Trigonal Y2Pt3PdCd2 from first principles

Y2Pt3PdCd2 was derived from Y2Pt3PdGa2 (P3m1) by replacing Ga by Cd.

Method
r2SCAN: meta-GGA DFT (our DFT code), gave the structure
PBEsol: plane-wave DFT (our DFT code), relaxed for itself
PET-OMAD-S: machine-learned potential, relaxed for itself
N12: plane-wave DFT (VASP), relaxed for itself

Computing times, on virtual CPUs of a shared AMD EPYC server
Method | k-points | One run
r2SCAN (our DFT code) | 10×10×4 | 1.8 min on 1 CPU
PBEsol (our DFT code) | 10×10×4 | 62 s on 1 CPU
N12 (VASP) | 10×10×4 | not given
r2SCAN+SOC (our DFT code) | 10×10×4 | 2.3 min on 2 CPUs
PET-OMAD-S | n/a | under 1 s on 1 CPU
One run is the wall time to compute the 8-atom cell from scratch, at fixed geometry with those k-points, plus any analysis of its bands, orbitals and charges, which differs between methods.

N12 is a nonseparable gradient functional of the Minnesota family, fitted to molecules and solids. The density of states is a broadened average over interpolated bands, and can be 20% or more from the value at the Fermi level itself.

Structure
The crystal is trigonal (P3m1). Its primitive cell in POSCAR format:
Y2Pt3PdCd2
1.0
4.5758 0 0
-2.2879 3.9627 0
0 0 8.839
Cd Y Pd Pt
2 2 1 3
Direct
0.6667 0.3333 0.2505
0.6667 0.3333 0.7493
0 0 0.0017
0.3333 0.6667 0.4959
0 0 0.6629
0 0 0.3438
0.3333 0.6667 0.1567
0.3333 0.6667 0.8366

Properties
Property | Method and value
Formation energy (eV/atom) | r2SCAN gives −0.922, PBEsol gives −0.820, PET-OMAD-S gives −0.822, N12 gives −0.757
Volume per atom (Å³) | r2SCAN gives 20.03, PBEsol gives 19.53, PET-OMAD-S gives 19.53, N12 gives 19.77
Bulk modulus (GPa) | r2SCAN gives 123, PBEsol gives 129, PET-OMAD-S gives 122
Density of states at E_F (states/eV per atom) | r2SCAN gives 0.38, PBEsol gives 0.40, N12 gives 0.41
Shear modulus (GPa) | r2SCAN gives 39, PBEsol gives 41, PET-OMAD-S gives 37
Debye temperature from elasticity (K) | r2SCAN gives 230, PBEsol gives 234, PET-OMAD-S gives 222

It has no band gap in r2SCAN.

Stability
At 0 K, PBEsol finds no imaginary vibration at the zone centre.